HfTiV2N4 (P2/m)

The starting structure is that of TiN (Fm-3m), with 1/2 of the Ti replaced by V and 1/4 of the Ti replaced by Hf in one ordered arrangement.

The geometry is from PBEsol (VASP, 520 eV cutoff) under symmetry constraints. Values from the machine-learned potential MACE-MPA-0 follow a separate relaxation.

Computing times, on virtual CPUs of a shared server
Method | k-points | One run
PBEsol (VASP) | 7×12×7 | 4.7 min on 2 CPUs
MACE-MPA-0 | n/a | under 1 s on 1 CPU
One run is the wall time to compute the 8-atom cell from scratch, at fixed geometry with those k-points, plus any analysis of its bands, orbitals and charges, which differs between methods.

A machine-learned potential finds that this structure, once disturbed, distorts and gains at least 13 meV per atom. The density of states is a broadened average over interpolated bands, and can be 20% or more from the value at the Fermi level itself.

The crystal is monoclinic (P2/m). Its primitive cell in extended XYZ format, in Å:
8
Lattice="5.1281 0 0 0 3.0048 0 -1.7567 0 4.8922" pbc="T T T"
N 3.453 0 1.202
N -0.081 0 3.69
N 0.802 1.502 1.171
N 2.569 1.502 3.722
Ti 2.564 1.502 0
V 0 0 0
V -0.878 1.502 2.446
Hf 1.686 0 2.446

Method | Formation energy (eV/atom) | Volume per atom (Å³) | Bulk modulus (GPa) | Density of states at E_F (states/eV per atom)
PBEsol | −1.555 | 9.42 | n/a | 0.51
MACE-MPA-0 | −1.378 | 9.65 | 243 | n/a

It has no band gap in PBEsol, and the states at the Fermi level are mainly V d. The tight-binding model GFN1-xTB disagrees on the volume per atom, giving 8.58 Å³.

At 0 K, MACE-MPA-0 finds it unstable, with imaginary vibration at the zone centre (down to 78i cm⁻¹).